Crystal record: Gd4Fe3B6 (R-3m)

The starting structure is that of Sm4Fe3B6 (R-3m), with Sm replaced by Gd.

VASP relaxed the atoms and the lattice in PBE+U, with PBE PAW potentials (B, Fe_pv, Gd), a 520 eV cutoff, Gaussian smearing of 0.1 eV, U = 6 eV on Gd f and 6×6×6 k-points along the computed cell's own vectors. The spins are collinear and spin–orbit coupling is left out, so no moment has an orbital part. An atom's moment is the part within a sphere round it, so the atoms' moments needn't add up to the cell's. In a test, such moments on V to Ni lay typically 0.2 to 0.4 μB from measured ordered moments.

Computing times, on virtual CPUs of a shared Intel Xeon server
Method | k-points | Work | Runs | Total CPU time
PBE+U (VASP) | 6×6×6 | 1 cell of 13 atoms, relaxed | 6 | 52 h
A total includes any relaxation, mostly from another method's geometry, and further runs for band edges, spin states, other properties or references, whose cells and meshes can differ.

The PBE+U formation energy is against the pure elements, each relaxed by the same method, and has no fitted corrections. In a test on known compounds, such values lay typically 0.05 eV per atom from measured enthalpies, and over 0.18 in one case of ten. It doesn't show whether the crystal is stable against other compounds.

The crystal is trigonal (R-3m). Its 13-atom cell in POSCAR format:
Gd4Fe3B6
1.0
-5.3605 0 0
2.6803 -4.6423 0
2.6803 1.5474 7.3612
B Fe Gd
6 3 4
Direct
0.6672 0.5 0.5
0.3328 0.8328 0.5
0 0.1672 0.5
0.6672 0.1672 0.5
0 0.8328 0.5
0.3328 0.5 0.5
0 0 0
0.7715 0.8858 0.6573
0.2285 0.1142 0.3427
0.487 0.7435 0.2305
0.513 0.2565 0.7695
0.1778 0.5889 0.7667
0.8222 0.4111 0.2333

Spin moments in μB, in the same order of atoms:
PBE+U: −0.01 −0.01 −0.01 −0.01 −0.01 −0.01 −3.02 −0.64 −0.64 7.01 7.01 7.01 7.01

Property | Method and value
Net spin moment of the 13-atom cell | PBE+U gives 25.82 μB
Formation energy | PBE+U gives −0.350 eV/atom
Volume | PBE+U gives 14.09 Å³ per atom

In PBE+U the state given has antiparallel spins that don't cancel, and no gap or one of under 0.1 eV. Its spins started with sizes of 3 μB on Fe and 7 μB on Gd. The crystal was first relaxed from a start with the spin of Gd opposed to those of the 3d metals, and one other pattern of signs was then tried at that geometry. That ended with much the same moments as the first. An order that wasn't tried may lie lower. The relaxation kept the symmetry of the atoms and their starting spins. Any distortions of under 0.02 Å were then averaged out.